Relaxed structures: Mo3Al2C

A uniaxial stress strained Mo3Al2C along [111]. Positive strain is tensile. The atoms and the rest of the lattice relaxed, so that the only stress is the imposed one.

Mo3Al2C (P4132), -1.6% uniaxial strain along [111], relaxed in r2SCAN (VASP) (doubtful: a reported test of magnetic order or of stability may not show what is said of it):
{"group": "R32", "cell": {"a": 9.743, "c": 11.687}, "sites": [["Al", "6c", 0, 0, 0.3081], ["Al", "18f", 0.0456, 0.5895, 0.3966], ["C", "3a", 0, 0, 0], ["C", "9e", 0, 0.2481, 0.5], ["Mo", "9d", 0, 0.4257, 0], ["Mo", "9e", 0, 0.8263, 0.5], ["Mo", "18f", 0.0543, 0.1917, 0.1164]]}

Mo3Al2C (P4132), -1.6% uniaxial strain along [111], relaxed in PBEsol (VASP) (doubtful: a reported test of magnetic order or of stability may not show what is said of it):
{"group": "R32", "cell": {"a": 9.696, "c": 11.632}, "sites": [["Al", "6c", 0, 0, 0.3087], ["Al", "18f", 0.0449, 0.5884, 0.3964], ["C", "3a", 0, 0, 0], ["C", "9e", 0, 0.2489, 0.5], ["Mo", "9d", 0, 0.4245, 0], ["Mo", "9e", 0, 0.8267, 0.5], ["Mo", "18f", 0.0565, 0.1923, 0.1156]]}

Mo3Al2C (P4132), -0.8% uniaxial strain along [111], relaxed in r2SCAN (VASP) (doubtful: a reported test of magnetic order or of stability may not show what is said of it):
{"group": "R32", "cell": {"a": 9.723, "c": 11.782}, "sites": [["Al", "6c", 0, 0, 0.3079], ["Al", "18f", 0.0454, 0.5895, 0.397], ["C", "3a", 0, 0, 0], ["C", "9e", 0, 0.2482, 0.5], ["Mo", "9d", 0, 0.4254, 0], ["Mo", "9e", 0, 0.8267, 0.5], ["Mo", "18f", 0.0529, 0.1915, 0.1166]]}

Mo3Al2C (P4132), -0.8% uniaxial strain along [111], relaxed in PBEsol (VASP) (doubtful: a reported test of magnetic order or of stability may not show what is said of it):
{"group": "R32", "cell": {"a": 9.678, "c": 11.726}, "sites": [["Al", "6c", 0, 0, 0.3084], ["Al", "18f", 0.045, 0.5887, 0.3967], ["C", "3a", 0, 0, 0], ["C", "9e", 0, 0.2481, 0.5], ["Mo", "9d", 0, 0.4252, 0], ["Mo", "9e", 0, 0.8271, 0.5], ["Mo", "18f", 0.0525, 0.1916, 0.1164]]}

Mo3Al2C (P4132), +0.8% uniaxial strain along [111], relaxed in r2SCAN (VASP) (doubtful: a reported test of magnetic order or of stability may not show what is said of it):
{"group": "R32", "cell": {"a": 9.676, "c": 11.972}, "sites": [["Al", "6c", 0, 0, 0.1921], ["Al", "18f", 0.0442, 0.5893, 0.8976], ["C", "3b", 0, 0, 0.5], ["C", "9d", 0, 0.2523, 0], ["Mo", "9d", 0, 0.8266, 0], ["Mo", "9e", 0, 0.4217, 0.5], ["Mo", "18f", 0.0626, 0.1931, 0.6141]]}

Mo3Al2C (P4132), +1.6% uniaxial strain along [111], relaxed in r2SCAN (VASP) (doubtful: a reported test of magnetic order or of stability may not show what is said of it):
{"group": "R32", "cell": {"a": 9.658, "c": 12.067}, "sites": [["Al", "6c", 0, 0, 0.1923], ["Al", "18f", 0.044, 0.5894, 0.898], ["C", "3b", 0, 0, 0.5], ["C", "9d", 0, 0.2528, 0], ["Mo", "9d", 0, 0.8266, 0], ["Mo", "9e", 0, 0.4213, 0.5], ["Mo", "18f", 0.063, 0.1931, 0.6139]]}

Mo3Al2C (P4132), +1.6% uniaxial strain along [111], relaxed in PBEsol (VASP) (doubtful: a reported test of magnetic order or of stability may not show what is said of it):
{"group": "R32", "cell": {"a": 9.612, "c": 12.01}, "sites": [["Al", "6c", 0, 0, 0.1914], ["Al", "18f", 0.0435, 0.5884, 0.8978], ["C", "3b", 0, 0, 0.5], ["C", "9d", 0, 0.2524, 0], ["Mo", "9d", 0, 0.827, 0], ["Mo", "9e", 0, 0.4211, 0.5], ["Mo", "18f", 0.0622, 0.193, 0.6139]]}

Mo3Al2C (P4132), +1.6% uniaxial strain along [111], other dimensions held, relaxed in r2SCAN (VASP) (doubtful: a reported test of magnetic order or of stability may not show what is said of it):
{"group": "R32", "cell": {"a": 9.697, "c": 12.067}, "sites": [["Al", "6c", 0, 0, 0.1925], ["Al", "18f", 0.0441, 0.5897, 0.8979], ["C", "3b", 0, 0, 0.5], ["C", "9d", 0, 0.253, 0], ["Mo", "9d", 0, 0.8268, 0], ["Mo", "9e", 0, 0.4209, 0.5], ["Mo", "18f", 0.0638, 0.1934, 0.6135]]}

Mo3Al2C (P4132), +1.6% uniaxial strain along [111], other dimensions held, relaxed in PBEsol (VASP) (doubtful: a reported test of magnetic order or of stability may not show what is said of it):
{"group": "R32", "cell": {"a": 9.652, "c": 12.01}, "sites": [["Al", "6c", 0, 0, 0.1916], ["Al", "18f", 0.0437, 0.5887, 0.8978], ["C", "3b", 0, 0, 0.5], ["C", "9d", 0, 0.2523, 0], ["Mo", "9d", 0, 0.8271, 0], ["Mo", "9e", 0, 0.4209, 0.5], ["Mo", "18f", 0.0623, 0.1932, 0.6138]]}
